Crystal record: Sc2HfPd (P4/mmm)

This crystal was modelled from Sc2HfCu (P4/mmm) by replacing Cu by Pd.

Method
Structure relaxed by r2SCAN in our DFT code. Relaxed separately: PBEsol (our DFT code).

Computing times, on virtual CPUs of a shared AMD EPYC server
Method | k-points | One run
r2SCAN (our DFT code) | 12×12×5 | 42 s on 1 CPU
PBEsol (our DFT code) | 12×12×5 | 24 s on 1 CPU
MS2 (GPAW) | 12×12×5 | not given
HSE06 (our DFT code) | 10×10×4 | 53 s on 4 CPUs
RPA@r2SCAN (VASP) | n/a | not given
PBEsol+DMFT (w2dynamics) | 14×14×6 | not given
One run is the wall time to compute the 4-atom cell from scratch, at fixed geometry with those k-points, plus any analysis of its bands, orbitals and charges, which differs between methods. The RPA's time for a cell covers about twenty starts of its program, on the primitive cell and several k-meshes, which count as one run. DMFT's k-points and times are for primitive cells, which can have fewer atoms, and one run covers its bands and all the iterations of its loop.

The plasma energy is the unscreened one, from the bands' slopes on the Fermi surface, which was sampled on a fine grid of its own, and not on the k-mesh. It is not the plasmon's energy, which is shifted by transitions between bands. Among metals that have been measured, Drude fits to optical data mostly come within 10% of such values for simple and noble metals. They are up to about 40% lower for transition metals and their compounds, and lower still for strongly correlated ones. The mean over directions is a root mean square, and can be far from the value in any one direction: here the values in the basal plane and along c differ by a factor of up to 1.8. Spin-orbit coupling can matter with Hf: in tests on metals with 5d elements, it lowered the plasma energy by 5% typically and 17% at most. The resistivity is only the part that phonons cause in a perfect, ordered crystal, by the Boltzmann equation with harmonic phonons and no thermal expansion. In tests, half of 74 compounds measured 1.1 to 2 times r2SCAN's value, or 1.2 to 2.1 times PBEsol's, in part from their defects. A quarter measured more, carbides often several times as much, and a few about a third less than was computed. Spin-orbit coupling is left out, and can matter with Hf: in tests with Ta, W, Re, Ir and Pt, leaving it out put the resistivity 4 to 36% low. With a mean free path under about 3 nm a real metal's resistivity begins to saturate. That is left out, and may be why PBEsol puts titanium's and vanadium's about 25% high. Vanadium's is 60% high in r2SCAN, which makes its coupling too strong. The mean over directions is the inverse of the mean conductivity, and is near a polycrystal's value.

Structure
The crystal is tetragonal (P4/mmm). Its primitive cell in extended XYZ format, in Å:
4
Lattice="3.2854 0 0 0 3.2854 0 0 0 7.5623" pbc="T T T"
Sc 0 0 2.142
Sc 0 0 5.42
Pd 1.643 1.643 3.781
Hf 1.643 1.643 0

Stability
At 0 K, r2SCAN finds no imaginary vibration in a supercell of 128 atoms, though the machine-learned potential PET-OMat-S finds a vibration that is very soft or unstable. The RPA's numerical error is about 5 meV per atom in a crystal with a clear gap and 15 in one without, or at times three times that, so it doesn't resolve smaller differences. In RPA@r2SCAN (VASP), at the r2SCAN geometry, this crystal's formation energy from the elements is −0.400 eV/atom.

Properties
Formation energy (eV/atom): r2SCAN gives −0.419, PBEsol gives −0.414
Volume per atom (Å³): r2SCAN gives 20.41, PBEsol gives 19.69
Resistivity from phonons at 300 K (mean over directions), in μΩ cm: r2SCAN gives 59.6, PBEsol gives 42.6
Drude plasma energy (mean over directions), in eV: r2SCAN gives 4.33, PBEsol gives 4.45

It has no band gap in r2SCAN, and the states at the Fermi level are mainly Sc d and Hf d. It has none in HSE06 either. Dynamical mean-field theory (PBEsol+DMFT in w2dynamics; U = 5.1 eV and J = 0.7 eV on Pd d) describes the paramagnet at 600 K. Such results depend on U and J. The paramagnet is a Fermi liquid. It has a mass enhancement of 1.0 and no large unscreened d moment.